Relaxed structures: Ga5Al2As5Sb2

In Ga5Al2As5Sb2, one Ga atom in 10 (site 1 of 5) was replaced by Sn or Hg. All runs used one cell of 28 atoms, in which the atoms and the lattice relaxed.

Sn substituting for Ga (site 1 of 5) in Ga5Al2As5Sb2 (P1), 1 in 10, relaxed in r2SCAN:
28
Lattice="0.0242 -8.3123 -0.0063 -8.9917 -2.0518 -0.0031 -5.2169 2.0862 -9.4216" pbc="T T T"
As -6.615 -4.298 -9.12
As -6.636 0.158 -9.106
Al -11.013 -6.232 -8.03
Al -11.007 -2.02 -8.018
As -12.363 -8.289 -7.681
As -12.255 -4.126 -7.583
Ga -7.418 -4.157 -6.775
Ga -7.417 0.041 -6.757
Sb -8.962 -6.223 -6.375
Sb -8.935 -2.055 -6.379
Ga -4.24 -6.223 -5.326
Ga -4.247 -2.064 -5.291
As -5.62 -4.143 -5.076
As -5.627 0.007 -5.065
Ga -10.011 -6.201 -3.968
Ga -9.977 -2.054 -3.944
As -2.343 -6.244 -3.686
As -2.357 -2.068 -3.661
Al -6.723 -8.317 -2.868
Al -6.702 -4.112 -2.85
As -8.014 -6.211 -2.517
As -8.072 -2.067 -2.373
Ga -3.224 -6.249 -1.385
Ga -3.244 -2.038 -1.366
Sb -4.802 -8.298 -1.054
Sb -4.756 -4.15 -1.035
Sn -8.974 -6.2 -0.013
Ga -8.922 -2.053 -0.022

Sn substituting for Ga (site 1 of 5) in Ga5Al2As5Sb2 (P1), 1 in 10, relaxed in PBEsol:
28
Lattice="0.0261 -8.2971 -0.0068 -8.968 -2.0459 0.0001 -5.2004 2.083 -9.3987" pbc="T T T"
As -6.593 -4.287 -9.101
As -6.617 0.157 -9.086
Al -10.978 -6.219 -8.01
Al -10.974 -2.011 -7.998
As -12.327 -8.271 -7.652
As -12.218 -4.115 -7.555
Ga -7.394 -4.146 -6.762
Ga -7.394 0.039 -6.741
Sb -8.93 -6.211 -6.356
Sb -8.907 -2.052 -6.359
Ga -4.226 -6.21 -5.308
Ga -4.238 -2.059 -5.274
As -5.602 -4.136 -5.067
As -5.609 0.01 -5.053
Ga -9.986 -6.186 -3.955
Ga -9.952 -2.048 -3.933
As -2.332 -6.233 -3.681
As -2.349 -2.064 -3.656
Al -6.708 -8.3 -2.861
Al -6.686 -4.099 -2.844
As -7.995 -6.195 -2.503
As -8.053 -2.061 -2.362
Ga -3.213 -6.235 -1.384
Ga -3.236 -2.037 -1.365
Sb -4.785 -8.282 -1.054
Sb -4.743 -4.144 -1.034
Sn -8.944 -6.185 -0.005
Ga -8.891 -2.047 -0.017

Hg substituting for Ga (site 1 of 5) in Ga5Al2As5Sb2 (P1), 1 in 10, relaxed in r2SCAN:
28
Lattice="-0.0014 -8.1663 -0.0005 -9.0469 -2.043 0.0055 -5.2313 2.0402 -9.3917" pbc="T T T"
As -6.666 -4.162 -9.096
As -6.659 0.075 -9.084
Al -11.102 -6.135 -7.987
Al -11.072 -2.034 -7.967
As -12.467 -8.173 -7.651
As -12.332 -4.079 -7.539
Ga -7.441 -4.112 -6.788
Ga -7.398 0.024 -6.771
Sb -9.043 -6.147 -6.343
Sb -8.986 -2.023 -6.334
Ga -4.278 -6.124 -5.312
Ga -4.232 -2.046 -5.297
As -5.663 -4.069 -5.068
As -5.644 -0.017 -5.056
Ga -10.047 -6.121 -3.922
Ga -10.034 -2.048 -3.905
As -2.389 -6.127 -3.663
As -2.385 -2.038 -3.625
Al -6.813 -8.168 -2.873
Al -6.778 -4.084 -2.853
As -8.093 -6.12 -2.482
As -8.134 -2.048 -2.342
Ga -3.242 -6.157 -1.349
Ga -3.242 -2.012 -1.321
Sb -4.892 -8.164 -1.053
Sb -4.825 -4.086 -1.029
Hg -8.937 -6.13 -0.003
Ga -9.027 -2.045 0

Hg substituting for Ga (site 1 of 5) in Ga5Al2As5Sb2 (P1), 1 in 10, relaxed in PBEsol:
28
Lattice="-0.0015 -8.1418 -0.0002 -9.0274 -2.0371 0.008 -5.2174 2.0344 -9.368" pbc="T T T"
As -6.643 -4.137 -9.077
As -6.635 0.063 -9.067
Al -11.071 -6.12 -7.967
Al -11.039 -2.023 -7.946
As -12.443 -8.148 -7.625
As -12.306 -4.065 -7.52
Ga -7.424 -4.102 -6.774
Ga -7.375 0.025 -6.758
Sb -9.019 -6.131 -6.321
Sb -8.96 -2.015 -6.312
Ga -4.266 -6.104 -5.293
Ga -4.221 -2.042 -5.282
As -5.65 -4.056 -5.059
As -5.627 -0.018 -5.045
Ga -10.026 -6.102 -3.907
Ga -10.012 -2.042 -3.892
As -2.383 -6.108 -3.654
As -2.381 -2.032 -3.617
Al -6.805 -8.145 -2.872
Al -6.765 -4.071 -2.849
As -8.082 -6.1 -2.457
As -8.121 -2.042 -2.328
Ga -3.236 -6.14 -1.345
Ga -3.237 -2.005 -1.317
Sb -4.887 -8.14 -1.055
Sb -4.817 -4.074 -1.03
Hg -8.912 -6.113 0.008
Ga -9.01 -2.038 0.007
